Relaxed structures: BaSrTi2O6

In BaSrTi2O6, a fraction x of the Ti atoms was replaced by Zr. Every composition used one cell of 10 atoms with 2 of these sites, and the atoms and the lattice relaxed.

BaSrTi2O6 (Pmm2), relaxed in PBEsol (VASP):
{"group": "Pmm2", "cell": {"a": 3.922, "b": 5.583, "c": 5.594}, "sites": [["Ba", "1b", 0, 0.5, 0.5005], ["O", "1a", 0, 0, 0.4864], ["O", "1b", 0, 0.5, 0.9905], ["O", "2h", 0.5, 0.2454, 0.7424], ["O", "2h", 0.5, 0.2479, 0.2352], ["Sr", "1a", 0, 0, 0.0074], ["Ti", "1c", 0.5, 0, 0.5108], ["Ti", "1d", 0.5, 0.5, 0.009]]}

BaSrZrTiO6 (Pmm2), unstable to distortion according to a learned potential, relaxed in PBEsol (VASP):
{"group": "Pmm2", "cell": {"a": 4.065, "b": 5.709, "c": 5.717}, "sites": [["Ba", "1b", 0, 0.5, 0.4988], ["O", "1a", 0, 0, 0.4816], ["O", "1b", 0, 0.5, 0.9958], ["O", "2h", 0.5, 0.2551, 0.2337], ["O", "2h", 0.5, 0.2551, 0.7552], ["Sr", "1a", 0, 0, 0.0053], ["Ti", "1d", 0.5, 0.5, 0.0003], ["Zr", "1c", 0.5, 0, 0.5003]]}

BaSrZr2O6 (Pmm2), unstable to distortion according to a learned potential, relaxed in PBEsol (VASP):
{"group": "Pmm2", "cell": {"a": 4.153, "b": 5.878, "c": 5.897}, "sites": [["Ba", "1b", 0, 0.5, 0.501], ["O", "1a", 0, 0, 0.4761], ["O", "1b", 0, 0.5, 0.9961], ["O", "2h", 0.5, 0.2439, 0.2382], ["O", "2h", 0.5, 0.2518, 0.7422], ["Sr", "1a", 0, 0, 0.026], ["Zr", "1c", 0.5, 0, 0.5015], ["Zr", "1d", 0.5, 0.5, 0.9983]]}
